Relaxed structures: Gd2O3

Biaxial strain was applied to Gd2O3 in the (0001) plane. Positive strain is tensile. The atoms and the rest of the lattice relaxed, so that the only stress is the imposed one.

Gd2O3 (P-3m1), -0.5% biaxial strain in the (0001) plane, spin-polarized, relaxed in PBEsol (VASP):
{"group": "P-3m1", "cell": {"a": 3.687, "c": 5.868}, "sites": [["Gd", "2d", "1/3", "2/3", 0.2473], ["O", "1a", 0, 0, 0], ["O", "2d", "1/3", "2/3", 0.6447]]}

Gd2O3 (P-3m1), +0.5% biaxial strain in the (0001) plane, spin-polarized, relaxed in PBEsol (VASP):
{"group": "P-3m1", "cell": {"a": 3.724, "c": 5.8}, "sites": [["Gd", "2d", "1/3", "2/3", 0.2473], ["O", "1a", 0, 0, 0], ["O", "2d", "1/3", "2/3", 0.6465]]}

Gd2O3 (P-3m1), +1% biaxial strain in the (0001) plane, other dimensions held, spin-polarized, relaxed in PBEsol (VASP):
{"group": "P-3m1", "cell": {"a": 3.742, "c": 5.835}, "sites": [["Gd", "2d", "1/3", "2/3", 0.2483], ["O", "1a", 0, 0, 0], ["O", "2d", "1/3", "2/3", 0.6463]]}
